Fe3B (Cmcm)

This crystal was modelled from Re3B (Cmcm) by replacing Re by Fe.

We optimised the atoms and lattice with plane-wave PBEsol in VASP, keeping the symmetry. For comparison we relaxed it with the machine-learned potential PET-OMat-S.

Computing times, on virtual CPUs of a shared server
Method | k-points | One run
PBEsol (VASP) | 12×12×5 | 2.8 min on 4 CPUs
PET-OMat-S | n/a | under 1 s on 1 CPU
One run is the wall time to compute the 8-atom cell from scratch, at fixed geometry with those k-points, plus any analysis of its bands, orbitals and charges, which differs between methods.

The density of states is a broadened average over interpolated bands, and can be 20% or more from the value at the Fermi level itself. Bulk Fe3B was computed with parallel spins. At its relaxed geometry under PBEsol, the lower of two antiparallel starts ends about 55 meV per magnetic atom higher, and no other order was tried.

Property | Method and value
Formation energy (eV/atom) | PBEsol gives −0.254, PET-OMat-S gives −0.214
Spin moment per atom (μB) | PBEsol gives 1.34
Volume per atom (Å³) | PBEsol gives 9.29, PET-OMat-S gives 9.72
Bulk modulus (GPa) | PET-OMat-S gives 167
Density of states at E_F (states/eV per atom) | PBEsol gives 0.91

It has no band gap in PBEsol, and the states at the Fermi level are mainly Fe d. In Quantum ESPRESSO, PBEsol gives a density of states at E_F of 0.83 states/eV per atom.

At 0 K, PET-OMat-S finds no imaginary vibration in a supercell of 64 atoms.

{"space_group": "Cmcm (No. 63)", "abc_angstrom": [2.827, 8.067, 6.519], "angles": [90, 90, 90], "sites": [["B", "4c", 0, 0.2624, 0.25], ["Fe", "8f", 0, 0.1408, 0.556], ["Fe", "4c", 0, 0.5625, 0.25]]}